Relaxed structures: In4As3PS4

In In4As3PS4, every As atom was replaced by Sb or Bi. Each began in the structure of In4As3PS4, and the atoms and the lattice relaxed within its symmetry.

In4Sb3PS4 (Cm), held on the lattice of In4As3PS4, relaxed in PBEsol (VASP):
{"group": "Cm", "cell": {"a": 7.914, "b": 7.622, "c": 9.041, "beta": 112.24}, "sites": [["In", "2a", 0.0705, 0, 0.1504], ["In", "2a", 0.0836, 0.5, 0.1756], ["In", "4b", 0.1861, 0.2515, 0.8414], ["P", "2a", 0.2245, 0.5, 0.4813], ["S", "2a", 0.4383, 0.5, 0.8526], ["S", "2a", 0.4406, 0, 0.8706], ["S", "4b", 0.3144, 0.2518, 0.1429], ["Sb", "2a", 0.2289, 0, 0.4811], ["Sb", "4b", 0.0063, 0.2579, 0.5098]]}
